Computed properties of Eu3La3Ga2O10 (Fmm2)

The starting structure is that of Eu3AlO5 (I4/mcm), with Al replaced by Ga and half of the Eu replaced by La in one ordered arrangement.

Method
Structure relaxed by PBEsol in a DFT program. Relaxed separately: the machine-learned potential MACE-MPA-0.

Computing times, on virtual CPUs of a shared Intel Xeon (Granite Rapids) server
Method | k-points | One run
PBEsol | 6×6×6 | 2.7 min on 8 CPUs
r2SCAN | 6×6×6 | 2.3 min on 16 CPUs
HSE06 | 3×3×3 | 3.7 min on 12 CPUs
MACE-MPA-0 | n/a | under 1 s on 1 CPU
One run is the wall time to compute the 18-atom cell from scratch, at fixed geometry with those k-points, plus any analysis of its bands, orbitals and charges, which differs between methods.

A machine-learned potential finds that this structure, once disturbed, distorts and gains at least 66 meV per atom. PBEsol: Without U the 4f levels lie too near the Fermi level. The spins were started parallel, and another order may lie lower.

Properties
Property | PBEsol | MACE-MPA-0
Band gap (eV) | 0.05 | n/a
Formation energy (eV/atom) | −2.736 | −2.841
Spin moment per atom (μB) | 1.11 | n/a
Volume per atom (Å³) | 14.06 | 14.26

The PBEsol gap is so narrow that the bands may be crossed or inverted. r2SCAN in a DFT program disagrees on the band gap, giving 0.32 eV.

Stability
At 0 K, MACE-MPA-0 finds it unstable, with imaginary vibration at the zone centre (down to 133i cm⁻¹).

Structure
The crystal is orthorhombic (Fmm2). Its primitive cell in POSCAR format:
Eu3La3Ga2O10
1.0
0 5.5994 4.8871
4.6247 0 4.8871
4.6247 5.5994 0
O Ga La Eu
10 2 3 3
Direct
0.9814 0.4996 0.0186
0.4996 0.9814 0.5004
0.0128 0.7247 0.2753
0.3042 0.011 0.989
0.7698 0.1724 0.5187
0.4608 0.4813 0.8276
0.011 0.3042 0.6958
0.7247 0.0128 0.9872
0.1724 0.7698 0.5392
0.4813 0.4608 0.2302
0.2699 0.7596 0.2404
0.7596 0.2699 0.7301
0.7722 0.7722 0.7278
0.2722 0.2722 0.2278
0.6734 0.6734 0.3266
0.3274 0.3274 0.6726
0.1707 0.8364 0.8293
0.8364 0.1707 0.1636